Crystal record: V8Pt (I4/mmm)

The starting structure is a calculated one from the Alexandria database (agm005548351).

How was it computed?
We optimised the atoms and lattice with plane-wave r2SCAN in our DFT code, keeping the symmetry. We then ran the hybrid HSE06 (our DFT code) on the result. For comparison we relaxed it with PBEsol (our DFT code) and the machine-learned potential PET-OMat-S.

Computing times, on virtual CPUs of a shared AMD EPYC server
Method | k-points | One run
r2SCAN (our DFT code) | 10×10×10 | 94 s on 1 CPU
r2SCAN (VASP) | 10×10×10 | not given
PBEsol (our DFT code) | 10×10×10 | 46 s on 1 CPU
HSE06 (our DFT code) | 10×10×10 | 68 s on 16 CPUs
PET-OMat-S | n/a | under 1 s on 1 CPU
One run is the wall time to compute the 9-atom cell from scratch, at fixed geometry with those k-points, plus any analysis of its bands, orbitals and charges, which differs between methods.

HSE06 tends to make a metal's bands too wide and its moments too large, so a GGA is often nearer to measurement. The density of states is a broadened average over interpolated bands, and can be 20% or more from the value at the Fermi level itself.

What does the calculation predict?
Property | r2SCAN | HSE06 | PBEsol | PET-OMat-S
Formation energy (eV/atom) | −0.233 | n/a | −0.212 | −0.198
Volume per atom (Å³) | 13.38 | n/a | 13.10 | 13.61
Bulk modulus (GPa) | n/a | n/a | 216 | 190
Density of states at E_F (states/eV per atom) | 1.00 | 0.73 | 1.00 | n/a
Shear modulus (GPa) | n/a | n/a | 71 | 56
Debye temperature from elasticity (K) | n/a | n/a | 410 | 368
Highest phonon at Γ (cm⁻¹) | n/a | n/a | 345 | 319

It has no band gap in r2SCAN, and the states at the Fermi level are mainly V d. It has none in HSE06 either.

What is known of its stability?
At 0 K, PBEsol finds no imaginary vibration at the zone centre.

Where are the atoms?
data_V8Pt
_symmetry_space_group_name_H-M 'I4/mmm'
_symmetry_Int_Tables_number 139
_cell_length_a 8.894
_cell_length_b 8.894
_cell_length_c 3.044
_cell_angle_alpha 90
_cell_angle_beta 90
_cell_angle_gamma 90
loop_
_atom_site_label
_atom_site_fract_x
_atom_site_fract_y
_atom_site_fract_z
V1 0.3289 0.3289 0
V2 0 0.3341 0
Pt1 0 0 0